Relaxed structures: HgSnBi2

Films of HgSnBi2 with (11-20) faces were cut to different thicknesses. Each has the bulk's composition, and bare surfaces. Indices refer to the conventional cell of the ordered crystal (R-3m). On the cubic axes of the simpler crystal in which Sn and Hg aren't told apart, (11-20) is of the type {110}. The in-plane lattice was held at the bulk's, and all atoms relaxed.

HgSnBi2 (R-3m), relaxed in PBEsol (our DFT code):
{"group": "R-3m", "cell": {"a": 4.394, "c": 21.079}, "sites": [["Bi", "6c", 0, 0, 0.252], ["Hg", "3a", 0, 0, 0], ["Sn", "3b", 0, 0, 0.5]]}

HgSnBi2 (R-3m), relaxed in rev-vdW-DF2 (CP2K):
{"group": "R-3m", "cell": {"a": 4.506, "c": 21.728}, "sites": [["Bi", "6c", 0, 0, 0.2514], ["Hg", "3a", 0, 0, 0], ["Sn", "3b", 0, 0, 0.5]]}

The (11-20) surface of HgSnBi2 (R-3m), 4.4 Å film, relaxed in r2SCAN (our DFT code):
8
Lattice="7.6656 0.0649 0 -2.5904 7.174 0 0 0 15.1972" pbc="T T F"
Bi 1.634 2.389 6.074
Bi 3.441 4.85 6.074
Hg -1.295 3.587 6.431
Sn 3.833 0.032 6.577
Sn 2.538 3.619 8.62
Hg 0 0 8.766
Bi 4.737 1.263 9.123
Bi 0.339 5.976 9.123

The (11-20) surface of HgSnBi2 (R-3m), 4.4 Å film, relaxed in PBEsol (our DFT code):
8
Lattice="7.4702 -0.0001 0 -2.5851 7.1591 0 0 0 15.1972" pbc="T T F"
Bi 1.532 2.363 6.161
Bi 3.353 4.796 6.161
Sn 3.735 0 6.489
Hg -1.293 3.58 6.6
Hg 0 0 8.597
Sn 2.443 3.579 8.709
Bi 4.646 1.217 9.036
Bi 0.24 5.942 9.036

The (11-20) surface of HgSnBi2 (R-3m), 4.4 Å film, relaxed in rev-vdW-DF2 (CP2K):
8
Lattice="7.6944 0.0125 0 -2.6506 7.3405 0 0 0 15.1972" pbc="T T F"
Bi 1.606 2.43 6.041
Bi 3.438 4.923 6.041
Hg -1.325 3.67 6.455
Sn 3.847 0.006 6.552
Sn 2.522 3.676 8.645
Hg 0 0 8.742
Bi 4.763 1.252 9.156
Bi 0.281 6.101 9.156

The (11-20) surface of HgSnBi2 (R-3m), 6.6 Å film, relaxed in r2SCAN (our DFT code):
12
Lattice="7.6656 0.0649 0 -2.5904 7.174 0 0 0 17.3944" pbc="T T F"
Hg -1.295 3.587 6.176
Bi 0.98 1.283 6.288
Bi 4.095 5.956 6.288
Sn 3.833 0.032 6.884
Hg 0 0 8.697
Bi 5.077 2.064 8.697
Sn 2.538 3.619 8.697
Bi -0.002 5.175 8.697
Sn 3.833 0.032 10.511
Bi 0.98 1.283 11.106
Bi 4.095 5.956 11.106
Hg -1.295 3.587 11.218

The (11-20) surface of HgSnBi2 (R-3m), 6.6 Å film, relaxed in PBEsol (our DFT code):
12
Lattice="7.4702 -0.0001 0 -2.5851 7.1591 0 0 0 17.3944" pbc="T T F"
Hg -1.293 3.58 6.203
Bi 0.938 1.312 6.307
Bi 3.947 5.847 6.307
Sn 3.735 0 6.933
Hg 0 0 8.697
Bi 5.021 2.046 8.697
Sn 2.443 3.579 8.697
Bi -0.136 5.113 8.697
Sn 3.735 0 10.462
Bi 0.938 1.312 11.087
Bi 3.947 5.847 11.087
Hg -1.293 3.58 11.192

The (11-20) surface of HgSnBi2 (R-3m), 6.6 Å film, relaxed in rev-vdW-DF2 (CP2K):
12
Lattice="7.6944 0.0125 0 -2.6506 7.3405 0 0 0 17.3944" pbc="T T F"
Hg -1.325 3.67 6.072
Bi 0.976 1.316 6.224
Bi 4.068 6.037 6.224
Sn 3.847 0.006 6.85
Hg 0 0 8.697
Bi 5.117 2.074 8.697
Sn 2.522 3.676 8.697
Bi -0.073 5.279 8.697
Sn 3.847 0.006 10.544
Bi 0.976 1.316 11.171
Bi 4.068 6.037 11.171
Hg -1.325 3.67 11.322

The (11-20) surface of HgSnBi2 (R-3m), 8.8 Å film, relaxed in r2SCAN (our DFT code):
16
Lattice="7.6656 0.0649 0 -2.5904 7.174 0 0 0 19.5916" pbc="T T F"
Bi 1.612 2.381 6.121
Bi 3.463 4.858 6.121
Sn 3.833 0.032 6.504
Hg -1.295 3.587 6.54
Hg 0 0 8.543
Bi 5.168 1.705 8.555
Bi -0.093 5.534 8.555
Sn 2.538 3.619 8.718
Sn 3.833 0.032 10.873
Bi 1.202 1.947 11.036
Hg -1.295 3.587 11.049
Bi 3.873 5.292 11.036
Hg 0 0 13.051
Sn 2.538 3.619 13.087
Bi 4.758 1.271 13.47
Bi 0.317 5.968 13.47

The (11-20) surface of HgSnBi2 (R-3m), 8.8 Å film, relaxed in PBEsol (our DFT code):
16
Lattice="7.4702 -0.0001 0 -2.5851 7.1591 0 0 0 19.5916" pbc="T T F"
Bi 1.489 2.316 6.282
Hg -1.293 3.58 6.322
Bi 3.396 4.843 6.282
Sn 3.735 0 6.734
Hg 0 0 8.215
Bi 5.081 1.878 8.677
Bi -0.195 5.281 8.677
Sn 2.443 3.579 8.882
Sn 3.735 0 10.71
Bi 1.097 1.702 10.914
Bi 3.788 5.457 10.914
Hg -1.293 3.58 11.377
Sn 2.443 3.579 12.857
Hg 0 0 13.27
Bi 4.688 1.264 13.309
Bi 0.197 5.895 13.309

The (11-20) surface of HgSnBi2 (R-3m), 8.8 Å film, relaxed in rev-vdW-DF2 (CP2K):
16
Lattice="7.6944 0.0125 0 -2.6506 7.3405 0 0 0 19.5916" pbc="T T F"
Bi 1.574 2.418 6.091
Bi 3.469 4.935 6.091
Hg -1.325 3.67 6.253
Sn 3.847 0.006 6.553
Hg 0 0 8.334
Bi 5.211 1.828 8.582
Bi -0.167 5.525 8.582
Sn 2.522 3.676 8.798
Sn 3.847 0.006 10.793
Bi 1.158 1.855 11.009
Bi 3.886 5.498 11.009
Hg -1.325 3.67 11.257
Sn 2.522 3.676 13.039
Hg 0 0 13.338
Bi 4.795 1.265 13.5
Bi 0.249 6.088 13.5
